Ni3Au2AgSb2 (Amm2)

This crystal was derived from Ni3Au2AgSn2 (Amm2; itself made from Ni3Sn by substitution) by replacing Sn by Sb.

How was it computed?
Structure relaxed by r2SCAN in the program VASP. Relaxed separately: PBEsol (VASP) and the machine-learned potential PET-OMat-S.

Computing times, on virtual CPUs of a shared Intel Xeon server
Method | k-points | One run
r2SCAN (VASP) | 8×7×7 | 3.7 min on 4 CPUs
PBEsol (VASP) | 8×7×7 | 5.2 min on 1 CPU
OFR2 (VASP) | 8×7×7 | 1.9 min on 4 CPUs
PET-OMat-S | n/a | under 1 s on 1 CPU
One run is the wall time to compute the 8-atom cell from scratch, at fixed geometry with those k-points, plus any analysis of its bands, orbitals and charges, which differs between methods.

A machine-learned potential finds that this structure, once disturbed, distorts and gains at least 30 meV per atom. The properties listed below are for a state with no moment on Ni. The density of states is a broadened average over interpolated bands, and can be 20% or more from the value at the Fermi level itself.

Where are the atoms?
The crystal is orthorhombic, Amm2 (No. 38), with a = 4.038 Å, b = 6.620 Å, c = 10.140 Å. Its sites are Ni 2b (1/2, 0, 0.1838), 4e (1/2, 0.196, 0.4189); Ag 2a (0, 0, 0.8406); Sb 2b (1/2, 0, 0.6458), 2a (0, 0, 0.3351); Au 4d (0, 0.213, 0.0785).

What does the calculation predict?
Property | r2SCAN | PBEsol | PET-OMat-S
Formation energy (eV/atom) | 0.116 | 0.062 | 0.085
Volume per atom (Å³) | 16.94 | 16.21 | 17.26
Density of states at E_F (states/eV per atom) | 0.48 | 0.51 | n/a

It has no band gap in r2SCAN, and the states at the Fermi level are mainly Ni d.

What is known of its stability?
At 0 K, PET-OMat-S finds almost no stiffness against one strain. In r2SCAN it is unstable against its elements.